Crystal record: RuIr2Si6 (Immm)

RuIr2Si6 was derived from RuCo2Si6 (Immm; itself made from CoSi2 by substitution) by replacing Co by Ir.

The geometry is from PBEsol (420 eV cutoff) under symmetry constraints.

Computing times, on virtual CPUs of a shared Intel Xeon (Granite Rapids) server
Method | k-points | One run
PBEsol | 9×9×9 | 1.9 min on 1 CPU
r2SCAN | 9×9×9 | 3.1 min on 1 CPU
One run is the wall time to compute the 9-atom cell from scratch, at fixed geometry with those k-points, plus any analysis of its bands, orbitals and charges, which differs between methods.

The density of states is a broadened average over interpolated bands, and can be 20% or more from the value at the Fermi level itself.

Orthorhombic, Immm (No. 71), with a = 3.978 Å, b = 5.696 Å, c = 11.995 Å
Si 4h (1/2, 0.247, 0), 8l (0, 0.247, 0.1649)
Ir 4i (0, 0, 0.3329)
Ru 2a (0, 0, 0)

Property | PBEsol
Formation energy (eV/atom) | −0.468
Volume per atom (Å³) | 15.10
Density of states at E_F (states/eV per atom) | 0.47

It has no band gap in PBEsol. The machine-learned potential SevenNet-l3i5 has no result, as it relaxes the parent to another structure.